Relaxed structures: YSc4In2N7

In YSc4In2N7, one Sc atom in 8 (site 2 of 2) was replaced by Cd, Hf or Pb. All runs used one cell of 28 atoms, in which the atoms and the lattice relaxed.

YSc4In2N7 (C2/m), relaxed in r2SCAN:
{"group": "C2/m", "cell": {"a": 10.683, "b": 3.266, "c": 9.852, "beta": 95.87}, "sites": [["In", "4i", 0.2149, 0.5, 0.8487], ["N", "2d", 0, 0.5, 0.5], ["N", "4i", 0.0655, 0, 0.7732], ["N", "4i", 0.1456, 0.5, 0.0805], ["N", "4i", 0.2126, 0, 0.3666], ["Sc", "4i", 0.071, 0.5, 0.2946], ["Sc", "4i", 0.1437, 0, 0.5693], ["Y", "2a", 0, 0, 0]]}

YSc4In2N7 (C2/m), relaxed in PBEsol:
{"group": "C2/m", "cell": {"a": 10.606, "b": 3.25, "c": 9.803, "beta": 95.86}, "sites": [["In", "4i", 0.2145, 0.5, 0.8482], ["N", "2d", 0, 0.5, 0.5], ["N", "4i", 0.0642, 0, 0.7726], ["N", "4i", 0.145, 0.5, 0.0807], ["N", "4i", 0.2128, 0, 0.3674], ["Sc", "4i", 0.0712, 0.5, 0.2948], ["Sc", "4i", 0.1436, 0, 0.5691], ["Y", "2a", 0, 0, 0]]}

YSc4In2N7 (C2/m), relaxed in r2SCAN+rVV10:
{"group": "C2/m", "cell": {"a": 10.658, "b": 3.259, "c": 9.826, "beta": 95.84}, "sites": [["In", "4i", 0.2146, 0.5, 0.8489], ["N", "2d", 0, 0.5, 0.5], ["N", "4i", 0.0653, 0, 0.7733], ["N", "4i", 0.1458, 0.5, 0.0803], ["N", "4i", 0.2128, 0, 0.3664], ["Sc", "4i", 0.0714, 0.5, 0.2944], ["Sc", "4i", 0.1436, 0, 0.5694], ["Y", "2a", 0, 0, 0]]}

Cd substituting for Sc (site 2 of 2) in YSc4In2N7 (C2/m), 1 in 8, relaxed in r2SCAN:
28
Lattice="-5.3593 1.645 0.006 -0.0046 6.5649 -0.0014 0.9878 -3.2811 -9.8377" pbc="T T T"
N -2.885 3.293 -9.085
N -2.901 0 -9.034
In -1.472 -1.635 -8.349
In -1.483 1.641 -8.349
N 0.055 -0.002 -7.705
N 0.03 3.288 -7.608
Sc -3.882 0.008 -6.923
Sc -3.939 3.278 -6.92
N -2.554 1.727 -6.265
N -2.52 4.847 -6.279
Cd -0.949 -0.002 -5.584
Sc -0.993 3.29 -5.613
N -4.798 3.368 -4.869
N -4.764 6.491 -4.873
Sc -3.391 1.633 -4.238
Sc -3.388 4.934 -4.231
N -1.887 3.281 -3.607
N -1.944 0.009 -3.485
Sc -0.465 1.634 -2.917
Sc -0.464 4.93 -2.908
N -4.44 1.655 -2.237
N -4.426 4.919 -2.207
In -2.897 3.284 -1.496
In -2.923 6.565 -1.449
N -1.488 1.643 -0.787
N -1.475 4.921 -0.793
Y -0.009 0.004 -0.001
Y -0.001 3.281 -0.014

Cd substituting for Sc (site 2 of 2) in YSc4In2N7 (C2/m), 1 in 8, relaxed in PBEsol:
28
Lattice="-5.3205 1.6378 0.0045 -0.0048 6.5356 -0.0012 0.9781 -3.2667 -9.7875" pbc="T T T"
N -2.891 0 -8.989
N -2.873 3.278 -9.039
In -1.461 -1.629 -8.304
In -1.474 1.634 -8.303
N 0.061 -0.004 -7.661
N 0.042 3.272 -7.563
Sc -3.85 0.008 -6.886
Sc -3.915 3.264 -6.883
N -2.542 1.722 -6.228
N -2.504 4.822 -6.243
Sc -0.986 3.278 -5.583
Cd -0.936 -0.002 -5.549
N -4.759 3.358 -4.842
N -4.725 6.457 -4.849
Sc -3.367 1.626 -4.219
Sc -3.362 4.913 -4.209
N -1.873 3.266 -3.599
N -1.932 0.008 -3.471
Sc -0.464 1.627 -2.904
Sc -0.464 4.91 -2.893
N -4.423 1.647 -2.235
N -4.407 4.897 -2.202
In -2.882 3.269 -1.493
In -2.91 6.535 -1.443
N -1.472 1.635 -0.789
N -1.457 4.899 -0.795
Y -0.01 0.004 -0.001
Y -0.003 3.266 -0.015

Cd substituting for Sc (site 2 of 2) in YSc4In2N7 (C2/m), 1 in 8, relaxed in r2SCAN+rVV10:
28
Lattice="-5.3454 1.6412 0.0047 -0.0045 6.5501 -0.0013 0.9827 -3.2738 -9.8104" pbc="T T T"
N -2.879 3.285 -9.061
N -2.893 0 -9.013
In -1.467 -1.632 -8.328
In -1.479 1.637 -8.327
N 0.055 -0.003 -7.683
N 0.031 3.281 -7.588
Sc -3.871 0.007 -6.906
Sc -3.929 3.27 -6.905
N -2.512 4.837 -6.264
N -2.545 1.722 -6.25
Cd -0.947 -0.002 -5.568
Sc -0.99 3.283 -5.598
N -4.787 3.36 -4.857
N -4.753 6.476 -4.861
Sc -3.385 1.63 -4.227
Sc -3.38 4.923 -4.218
N -1.885 3.274 -3.597
N -1.941 0.009 -3.476
Sc -0.468 1.63 -2.907
Sc -0.467 4.919 -2.898
N -4.431 1.65 -2.231
N -4.417 4.908 -2.202
In -2.894 3.277 -1.49
In -2.92 6.55 -1.444
N -1.486 1.639 -0.785
N -1.473 4.91 -0.79
Y -0.009 0.004 -0.001
Y -0.001 3.273 -0.015

Cd substituting for Sc (site 2 of 2) in YSc4In2N7 (C2/m), 1 in 8, relaxed in HSE06:
28
Lattice="-5.3439 1.6412 0.0046 -0.0055 6.5469 -0.0037 0.9839 -3.2687 -9.807" pbc="T T T"
N -2.877 3.289 -9.06
N -2.891 0.004 -9.01
In -1.469 -1.625 -8.327
In -1.481 1.64 -8.328
N 0.057 0.002 -7.687
N 0.027 3.281 -7.587
Sc -3.87 0.013 -6.906
Sc -3.926 3.271 -6.908
N -2.517 4.836 -6.265
N -2.548 1.725 -6.249
Cd -0.947 0 -5.57
Sc -0.99 3.282 -5.599
N -4.786 3.359 -4.856
N -4.752 6.476 -4.862
Sc -3.384 1.629 -4.224
Sc -3.376 4.926 -4.216
N -1.885 3.274 -3.597
N -1.943 0.008 -3.473
Sc -0.467 1.63 -2.904
Sc -0.467 4.919 -2.896
N -4.428 1.652 -2.229
N -4.414 4.906 -2.203
In -2.889 3.275 -1.488
In -2.912 6.547 -1.446
N -1.482 1.64 -0.784
N -1.472 4.907 -0.79
Y -0.008 0.003 -0.002
Y -0.002 3.271 -0.015

Hf substituting for Sc (site 2 of 2) in YSc4In2N7 (C2/m), 1 in 8, relaxed in r2SCAN:
28
Lattice="-5.3438 1.631 0.0091 0.0009 6.5271 -0.0006 0.9878 -3.2624 -9.8104" pbc="T T T"
Y -4.354 1.632 -9.797
N -2.874 0.002 -9.011
N -2.885 3.262 -9.002
In -1.452 -1.641 -8.352
In -1.451 1.642 -8.349
N 0.043 0.003 -7.567
N 0.053 3.263 -7.597
Sc -3.872 -0.009 -6.914
Sc -3.86 3.273 -6.913
N -2.428 1.605 -6.211
N -2.435 4.924 -6.208
Hf -0.967 0.002 -5.571
Sc -0.968 3.264 -5.578
N 0.467 -1.605 -4.915
N 0.477 1.607 -4.916
Sc -3.394 1.642 -4.211
Sc -3.4 4.883 -4.216
N -1.889 -0.002 -3.609
N -1.903 3.264 -3.582
Sc -0.484 1.644 -2.878
Sc -0.48 4.884 -2.884
N -4.4 1.627 -2.203
N -4.409 4.898 -2.21
In -2.902 3.263 -1.483
In -2.903 6.527 -1.483
N -1.478 1.63 -0.786
N -1.483 4.897 -0.786
Y -5.339 1.631 0.006

Hf substituting for Sc (site 2 of 2) in YSc4In2N7 (C2/m), 1 in 8, relaxed in PBEsol:
28
Lattice="-5.3057 1.623 0.0088 0.001 6.4952 -0.0007 0.9803 -3.2464 -9.7637" pbc="T T T"
Y -4.323 1.624 -9.751
N -2.859 0.002 -8.964
N -2.871 3.246 -8.958
In -1.438 -1.633 -8.309
In -1.437 1.634 -8.306
N 0.064 3.247 -7.555
N 0.057 0.003 -7.528
Sc -3.843 -0.009 -6.879
Sc -3.829 3.258 -6.879
N -2.413 1.6 -6.175
N -2.42 4.897 -6.172
Hf -0.959 0.002 -5.544
Sc -0.96 3.248 -5.549
N 0.466 -1.6 -4.89
N 0.476 1.602 -4.891
Sc -3.371 1.634 -4.193
Sc -3.378 4.86 -4.198
N -1.878 -0.002 -3.595
N -1.889 3.248 -3.574
Sc -0.483 1.635 -2.866
Sc -0.48 4.861 -2.872
N -4.383 1.62 -2.199
N -4.391 4.874 -2.205
In -2.885 3.247 -1.481
In -2.887 6.495 -1.48
N -1.461 1.623 -0.786
N -1.466 4.872 -0.786
Y -5.301 1.623 0.006

Hf substituting for Sc (site 2 of 2) in YSc4In2N7 (C2/m), 1 in 8, relaxed in r2SCAN+rVV10:
28
Lattice="-5.3302 1.6273 0.0082 0.001 6.5124 -0.0007 0.9838 -3.2551 -9.7854" pbc="T T T"
Y -4.345 1.628 -9.773
N -2.867 0.002 -8.989
N -2.877 3.255 -8.981
In -1.446 -1.637 -8.332
In -1.446 1.638 -8.329
N 0.053 3.255 -7.579
N 0.043 0.003 -7.549
Sc -3.861 -0.009 -6.899
Sc -3.848 3.266 -6.898
N -2.422 1.603 -6.197
N -2.429 4.912 -6.194
Hf -0.964 0.002 -5.558
Sc -0.966 3.256 -5.564
N 0.466 -1.603 -4.902
N 0.476 1.604 -4.903
Sc -3.386 1.638 -4.2
Sc -3.394 4.873 -4.205
N -1.887 -0.002 -3.598
N -1.9 3.257 -3.573
Sc -0.486 1.64 -2.869
Sc -0.483 4.873 -2.875
N -4.392 1.624 -2.198
N -4.4 4.887 -2.204
In -2.898 3.256 -1.479
In -2.899 6.512 -1.478
N -1.476 1.627 -0.785
N -1.48 4.886 -0.784
Y -5.326 1.627 0.005

Hf substituting for Sc (site 2 of 2) in YSc4In2N7 (C2/m), 1 in 8, relaxed in HSE06:
28
Lattice="-5.3299 1.625 0.011 0.0015 6.5048 0.0002 0.9883 -3.2524 -9.7856" pbc="T T T"
Y -4.339 1.625 -9.772
N -2.862 0.001 -8.988
N -2.872 3.25 -8.981
In -1.447 -1.636 -8.335
In -1.446 1.635 -8.331
N 0.047 0.001 -7.552
N 0.054 3.25 -7.578
Sc -3.864 -0.01 -6.898
Sc -3.853 3.261 -6.897
N -2.42 1.6 -6.196
N -2.428 4.903 -6.195
Hf -0.964 0.001 -5.56
Sc -0.965 3.252 -5.565
N 0.47 -1.603 -4.902
N 0.479 1.603 -4.901
Sc -3.381 1.635 -4.196
Sc -3.387 4.866 -4.201
N -1.887 -0.002 -3.592
N -1.898 3.253 -3.569
Sc -0.477 1.637 -2.868
Sc -0.474 4.867 -2.873
N -4.388 1.622 -2.194
N -4.396 4.881 -2.199
In -2.892 3.252 -1.475
In -2.894 6.505 -1.473
N -1.477 1.625 -0.781
N -1.481 4.88 -0.78
Y -5.326 1.625 0.008

Pb substituting for Sc (site 2 of 2) in YSc4In2N7 (C2/m), 1 in 8, spin-polarized, relaxed in r2SCAN:
28
Lattice="-5.3989 1.6514 0.0077 -0.0028 6.5963 0.0028 0.9954 -3.3028 -9.8725" pbc="T T T"
N -2.912 -0.01 -9.063
N -2.904 3.301 -9.127
In -1.477 -1.664 -8.424
In -1.489 1.657 -8.416
N 0.084 -0.015 -7.762
N 0.032 3.297 -7.637
Sc -3.917 -0.02 -6.972
Sc -3.932 3.314 -6.958
N -2.583 1.745 -6.284
N -2.55 4.844 -6.311
Pb -0.969 -0.006 -5.615
Sc -0.999 3.296 -5.619
N -4.833 3.393 -4.869
N -4.795 6.509 -4.886
Sc -3.413 1.653 -4.216
Sc -3.431 4.939 -4.219
N -1.905 3.297 -3.611
N -1.979 0.012 -3.476
Sc -0.465 1.659 -2.885
Sc -0.47 4.939 -2.876
N -4.481 1.662 -2.236
N -4.466 4.938 -2.207
In -2.915 3.298 -1.489
In -2.945 6.598 -1.441
N -1.493 1.653 -0.783
N -1.481 4.944 -0.788
Y -0.006 0.003 -0.007
Y -5.389 4.945 -0.009

Pb substituting for Sc (site 2 of 2) in YSc4In2N7 (C2/m), 1 in 8, spin-polarized, relaxed in PBEsol:
28
Lattice="-5.3624 1.6442 0.0096 -0.0028 6.5677 0.0034 0.9919 -3.2893 -9.8232" pbc="T T T"
N -2.89 3.286 -9.074
N -2.895 -0.011 -9.014
In -1.459 -1.658 -8.377
In -1.472 1.649 -8.369
N 0.102 -0.017 -7.716
N 0.048 3.281 -7.594
Sc -3.886 -0.022 -6.933
Sc -3.903 3.3 -6.924
N -2.529 4.82 -6.266
N -2.564 1.738 -6.24
Pb -0.958 -0.006 -5.584
Sc -0.987 3.281 -5.587
N -4.76 6.478 -4.863
N -4.798 3.381 -4.845
Sc -3.389 1.648 -4.196
Sc -3.402 4.917 -4.197
N -1.892 3.282 -3.599
N -1.97 0.011 -3.464
Sc -0.463 1.653 -2.874
Sc -0.466 4.918 -2.862
N -4.466 1.654 -2.229
N -4.451 4.917 -2.199
In -2.899 3.283 -1.485
In -2.932 6.571 -1.434
N -1.477 1.646 -0.781
N -1.463 4.923 -0.786
Y -0.007 0.004 -0.008
Y -5.352 4.923 -0.009

Pb substituting for Sc (site 2 of 2) in YSc4In2N7 (C2/m), 1 in 8, spin-polarized, relaxed in r2SCAN+rVV10:
28
Lattice="-5.3853 1.6477 0.0069 -0.0029 6.5815 0.0029 0.9914 -3.2956 -9.8474" pbc="T T T"
N -2.899 3.294 -9.102
N -2.904 -0.01 -9.043
In -1.471 -1.661 -8.403
In -1.484 1.653 -8.395
N 0.085 -0.015 -7.741
N 0.032 3.289 -7.619
Sc -3.905 -0.019 -6.957
Sc -3.922 3.305 -6.946
N -2.575 1.74 -6.27
N -2.541 4.834 -6.296
Pb -0.966 -0.006 -5.601
Sc -0.994 3.288 -5.606
N -4.822 3.385 -4.858
N -4.784 6.495 -4.876
Sc -3.407 1.651 -4.207
Sc -3.421 4.928 -4.208
N -1.903 3.29 -3.601
N -1.975 0.011 -3.467
Sc -0.468 1.655 -2.876
Sc -0.471 4.928 -2.868
N -4.472 1.658 -2.23
N -4.457 4.927 -2.201
In -2.912 3.291 -1.483
In -2.942 6.584 -1.437
N -1.492 1.649 -0.78
N -1.48 4.933 -0.785
Y -0.007 0.003 -0.007
Y -5.376 4.934 -0.011

Pb substituting for Sc (site 2 of 2) in YSc4In2N7 (C2/m), 1 in 8, spin-polarized, relaxed in HSE06:
28
Lattice="-5.3847 1.6459 0.0071 -0.0028 6.5745 0.0023 0.9921 -3.291 -9.8394" pbc="T T T"
N -2.897 3.291 -9.097
N -2.904 -0.009 -9.035
In -1.474 -1.658 -8.397
In -1.487 1.652 -8.39
N 0.081 -0.014 -7.733
N 0.029 3.286 -7.614
Sc -3.906 -0.018 -6.951
Sc -3.922 3.302 -6.939
N -2.574 1.736 -6.265
N -2.54 4.833 -6.291
Pb -0.965 -0.005 -5.599
Sc -0.996 3.285 -5.604
N -4.824 3.377 -4.855
N -4.787 6.493 -4.872
Sc -3.406 1.649 -4.202
Sc -3.422 4.924 -4.204
N -1.902 3.286 -3.596
N -1.971 0.01 -3.47
Sc -0.466 1.653 -2.873
Sc -0.469 4.923 -2.866
N -4.467 1.657 -2.226
N -4.452 4.922 -2.199
In -2.907 3.287 -1.481
In -2.936 6.576 -1.437
N -1.49 1.648 -0.778
N -1.478 4.927 -0.782
Y -0.006 0.003 -0.007
Y -5.375 4.929 -0.01
